Relaxed structures: La4B2N5

One point defect at a time was put into La4B2N5: B vacancy; La vacancy (10-fold site); N interstitial. The perfect cell has 33 atoms. Its lattice was held, and the atoms relaxed.

La4B2N5 (C2/m), relaxed in PBEsol (VASP):
{"group": "C2/m", "cell": {"a": 12.527, "b": 3.64, "c": 9.09, "beta": 129.52}, "sites": [["B", "4i", 0.0888, 0, 0.1104], ["La", "4i", 0.0761, 0.5, 0.8431], ["La", "4i", 0.188, 0, 0.6151], ["N", "2d", 0, 0.5, 0.5], ["N", "4i", 0.1175, 0, 0.2955], ["N", "4i", 0.2017, 0, 0.1003]]}

A neutral B vacancy in La4B2N5 (C2/m), 33-atom cell, relaxed in PBEsol (VASP):
32
Lattice="6.2637 -5.4606 0.0025 6.2637 5.4606 0.0025 0.4768 -5.4606 7.0129" pbc="T T T"
N 2.195 0 0.556
N 8.232 -1.776 0.707
N 8.232 1.776 0.707
B 6.762 -1.831 0.781
B 6.762 1.831 0.781
La 4.444 0 1.072
La 4.429 -3.687 1.198
La 10.693 -1.774 1.201
N 6.05 -1.861 2.085
N 6.05 1.861 2.085
N 5.85 -5.461 2.321
La 7.853 -3.747 2.64
La 1.59 -1.714 2.637
La 7.937 0 2.631
N 9.643 -5.461 3.541
N 3.343 -3.597 3.517
N 9.607 -1.864 3.519
La 4.981 -1.904 4.248
La 11.245 -3.556 4.25
La 5.013 -5.461 4.418
N 6.984 -7.272 4.949
N 6.984 -3.649 4.949
N 7.048 0 4.951
La 8.556 -5.461 5.894
B 6.084 0 5.886
La 2.399 -3.654 5.976
La 8.663 -1.807 5.978
B 6.289 -7.341 6.247
B 6.289 -3.581 6.247
N 4.827 -7.406 6.336
N 4.827 -3.515 6.336
N 11.095 -5.461 6.373

A neutral La vacancy (10-fold site) in La4B2N5 (C2/m), 33-atom cell, relaxed in PBEsol (VASP):
32
Lattice="6.2637 -5.4606 0.0025 6.2637 5.4606 0.0025 0.4768 -5.4606 7.0129" pbc="T T T"
N 8.196 -1.835 0.665
N 1.827 0 0.664
N 8.196 1.835 0.665
B 6.668 -5.461 0.831
B 6.763 -1.99 0.839
B 6.763 1.99 0.839
La 4.422 -3.561 1.107
La 10.685 -1.9 1.11
N 5.974 -5.461 2.115
N 6.147 -2.008 2.139
N 6.147 2.008 2.139
La 8.046 -3.721 2.707
La 1.782 -1.739 2.704
La 7.936 0 2.665
N 3.339 -3.664 3.473
N 9.603 -1.797 3.475
N 9.461 -5.461 3.743
La 11.3 -3.679 4.249
La 5.036 -1.782 4.247
La 5.057 -5.461 4.362
N 7.033 -7.278 4.983
N 7.033 -3.643 4.983
N 6.943 0 4.968
La 8.602 -5.461 5.943
La 2.387 -3.665 5.915
La 8.651 -1.795 5.918
N 4.804 -7.473 6.148
N 4.804 -3.448 6.148
B 6.238 -7.448 6.188
B 6.238 -3.473 6.188
B 6.192 0 6.23
N 11.025 -5.461 6.34

A neutral N interstitial in La4B2N5 (C2/m), 33-atom cell, relaxed in PBEsol (VASP):
{"group": "P-1", "cell": {"a": 8.31, "b": 8.31, "c": 8.901, "alpha": 111.26, "beta": 116.34, "gamma": 97.84}, "sites": [["B", "2i", 0.0205, 0.0889, 0.6109], ["B", "2i", 0.3103, 0.2425, 0.3851], ["B", "2i", 0.3559, 0.4226, 0.6022], ["La", "2i", 0.0691, 0.7569, 0.659], ["La", "2i", 0.0889, 0.8518, 0.1135], ["La", "2i", 0.2621, 0.4806, 0.8766], ["La", "2i", 0.2665, 0.5745, 0.3381], ["La", "2i", 0.4026, 0.0895, 0.6581], ["La", "2i", 0.4243, 0.1809, 0.1128], ["N", "2i", 0.0697, 0.5129, 0.9856], ["N", "2i", 0.1061, 0.8036, 0.4026], ["N", "2i", 0.1523, 0.2094, 0.1996], ["N", "2i", 0.1764, 0.1142, 0.7929], ["N", "2i", 0.2329, 0.5354, 0.594], ["N", "2i", 0.3442, 0.845, 0.9973], ["N", "2i", 0.433, 0.1304, 0.3986], ["N", "2i", 0.4906, 0.5559, 0.2161]]}
